Relaxed structures: Pd3Sn

In Pd3Sn, one Sn atom in 8 was replaced by Ti, Mo or W. All runs used one cell of 32 atoms, in which the atoms and the lattice relaxed.

Pd3Sn (Pm-3m), relaxed in r2SCAN-L (VASP):
{"group": "Pm-3m", "cell": {"a": 4.032}, "sites": [["Pd", "3c", 0, 0.5, 0.5], ["Sn", "1a", 0, 0, 0]]}

Ti substituting for Sn in Pd3Sn (Pm-3m), 1 in 8, relaxed in r2SCAN (our DFT code):
{"group": "Pm-3m", "cell": {"a": 7.98}, "sites": [["Pd", "12i", 0, 0.2455, 0.2455], ["Pd", "12j", 0.2492, 0.2492, 0.5], ["Sn", "1b", 0.5, 0.5, 0.5], ["Sn", "3c", 0, 0.5, 0.5], ["Sn", "3d", 0, 0, 0.5], ["Ti", "1a", 0, 0, 0]]}

Ti substituting for Sn in Pd3Sn (Pm-3m), 1 in 8, relaxed in PBEsol (our DFT code):
{"group": "Pm-3m", "cell": {"a": 7.923}, "sites": [["Pd", "12i", 0, 0.2457, 0.2457], ["Pd", "12j", 0.2492, 0.2492, 0.5], ["Sn", "1b", 0.5, 0.5, 0.5], ["Sn", "3c", 0, 0.5, 0.5], ["Sn", "3d", 0, 0, 0.5], ["Ti", "1a", 0, 0, 0]]}

Ti substituting for Sn in Pd3Sn (Pm-3m), 1 in 8, relaxed in r2SCAN-L (VASP):
{"group": "Pm-3m", "cell": {"a": 8.039}, "sites": [["Pd", "12i", 0, 0.2453, 0.2453], ["Pd", "12j", 0.2491, 0.2491, 0.5], ["Sn", "1b", 0.5, 0.5, 0.5], ["Sn", "3c", 0, 0.5, 0.5], ["Sn", "3d", 0, 0, 0.5], ["Ti", "1a", 0, 0, 0]]}

Mo substituting for Sn in Pd3Sn (Pm-3m), 1 in 8, spin-polarized, relaxed in r2SCAN (our DFT code):
{"group": "Pm-3m", "cell": {"a": 7.983}, "sites": [["Mo", "1a", 0, 0, 0], ["Pd", "12i", 0, 0.2466, 0.2466], ["Pd", "12j", 0.2495, 0.2495, 0.5], ["Sn", "1b", 0.5, 0.5, 0.5], ["Sn", "3c", 0, 0.5, 0.5], ["Sn", "3d", 0, 0, 0.5]]}

Mo substituting for Sn in Pd3Sn (Pm-3m), 1 in 8, spin-polarized, relaxed in PBEsol (our DFT code):
{"group": "Pm-3m", "cell": {"a": 7.924}, "sites": [["Mo", "1a", 0, 0, 0], ["Pd", "12i", 0, 0.2447, 0.2447], ["Pd", "12j", 0.2491, 0.2491, 0.5], ["Sn", "1b", 0.5, 0.5, 0.5], ["Sn", "3c", 0, 0.5, 0.5], ["Sn", "3d", 0, 0, 0.5]]}

Mo substituting for Sn in Pd3Sn (Pm-3m), 1 in 8, spin-polarized, relaxed in r2SCAN-L (VASP):
{"group": "Pm-3m", "cell": {"a": 8.043}, "sites": [["Mo", "1a", 0, 0, 0], ["Pd", "12i", 0, 0.2464, 0.2464], ["Pd", "12j", 0.2494, 0.2494, 0.5], ["Sn", "1b", 0.5, 0.5, 0.5], ["Sn", "3c", 0, 0.5, 0.5], ["Sn", "3d", 0, 0, 0.5]]}

W substituting for Sn in Pd3Sn (Pm-3m), 1 in 8, relaxed in r2SCAN (our DFT code):
{"group": "Pm-3m", "cell": {"a": 7.977}, "sites": [["Pd", "12i", 0, 0.2435, 0.2435], ["Pd", "12j", 0.249, 0.249, 0.5], ["Sn", "1b", 0.5, 0.5, 0.5], ["Sn", "3c", 0, 0.5, 0.5], ["Sn", "3d", 0, 0, 0.5], ["W", "1a", 0, 0, 0]]}

W substituting for Sn in Pd3Sn (Pm-3m), 1 in 8, relaxed in PBEsol (our DFT code):
{"group": "Pm-3m", "cell": {"a": 7.924}, "sites": [["Pd", "12i", 0, 0.2437, 0.2437], ["Pd", "12j", 0.249, 0.249, 0.5], ["Sn", "1b", 0.5, 0.5, 0.5], ["Sn", "3c", 0, 0.5, 0.5], ["Sn", "3d", 0, 0, 0.5], ["W", "1a", 0, 0, 0]]}

W substituting for Sn in Pd3Sn (Pm-3m), 1 in 8, relaxed in r2SCAN-L (VASP):
{"group": "Pm-3m", "cell": {"a": 8.036}, "sites": [["Pd", "12i", 0, 0.2435, 0.2435], ["Pd", "12j", 0.2489, 0.2489, 0.5], ["Sn", "1b", 0.5, 0.5, 0.5], ["Sn", "3c", 0, 0.5, 0.5], ["Sn", "3d", 0, 0, 0.5], ["W", "1a", 0, 0, 0]]}
